Orthorhombic La2Rh2Sb from first principles

The starting structure is a calculated one from the Alexandria database (agm005918346).

Our DFT code relaxed the cell in r2SCAN, with our DFT code's soft PAW datasets, plane waves to 500 eV, Gaussian smearing of 0.1 eV. A copy was also relaxed with PBEsol (our DFT code).

Computing times, on virtual CPUs of a shared AMD EPYC server
Method | k-points | One run
r2SCAN (our DFT code) | 10×10×10 | 55 s on 1 CPU
PBEsol (our DFT code) | 10×10×10 | 48 s on 1 CPU
OFR2 (VASP) | 10×10×10 | not given
r2SCAN+SOC (our DFT code) | 10×10×10 | 73 s on 2 CPUs
HSE06 (our DFT code) | 8×8×8 | 73 s on 8 CPUs
HISS+SOC (our DFT code) | 8×8×8 | 3.5 min on 16 CPUs
PBEsol+DMFT (w2dynamics) | 8×8×8 | not given
One run is the wall time to compute the 5-atom cell from scratch, at fixed geometry with those k-points, plus any analysis of its bands, orbitals and charges, which differs between methods. DMFT's k-points and times are for primitive cells, which can have fewer atoms, and one run covers its bands and all the iterations of its loop.

The plasma energy is the unscreened one, from the bands' slopes on the Fermi surface, which was sampled on a fine grid of its own, and not on the k-mesh. It is not the plasmon's energy, which is shifted by transitions between bands. Among metals that have been measured, Drude fits to optical data mostly come within 10% of such values for simple and noble metals. They are up to about 40% lower for transition metals and their compounds, and lower still for strongly correlated ones. The mean over directions is a root mean square. The resistivity is only the part that phonons cause in a perfect, ordered crystal, by the Boltzmann equation with harmonic phonons and no thermal expansion. In tests, half of 74 compounds measured 1.1 to 2 times r2SCAN's value, or 1.2 to 2.1 times PBEsol's, in part from their defects. A quarter measured more, carbides often several times as much, and a few about a third less than was computed. The mean over directions is the inverse of the mean conductivity, and is near a polycrystal's value.

Formation energy (eV/atom): r2SCAN gives −0.986, PBEsol gives −0.880
Volume per atom (Å³): r2SCAN gives 23.30, PBEsol gives 22.48
Resistivity from phonons at 300 K (mean over directions), in μΩ cm: r2SCAN gives 66.2, PBEsol gives 53.0
Drude plasma energy (mean over directions), in eV: r2SCAN gives 3.22, PBEsol gives 3.35

It has no band gap in r2SCAN, and the states at the Fermi level are mainly La d and Rh d. It has none in HSE06 or HISS+SOC either. Dynamical mean-field theory (PBEsol+DMFT in w2dynamics; U = 4.5 eV and J = 0.67 eV on Rh d; a static U of 2 eV on Sb p; no 4f states) describes the paramagnet at 600 K. Such results depend on U and J, and some true Mott insulators stay metals. The paramagnet is a Fermi liquid. It has a mass enhancement of 1.1 and no large unscreened d moment.

At 0 K, r2SCAN finds no imaginary vibration in a supercell of 320 atoms.

data_La2Rh2Sb
_symmetry_space_group_name_H-M 'Immm'
_symmetry_Int_Tables_number 71
_cell_length_a 4.605
_cell_length_b 5.92
_cell_length_c 8.547
_cell_angle_alpha 90
_cell_angle_beta 90
_cell_angle_gamma 90
loop_
_atom_site_label
_atom_site_fract_x
_atom_site_fract_y
_atom_site_fract_z
Rh1 0 0.2671 0
Sb1 0.5 0 0
La1 0 0 0.2939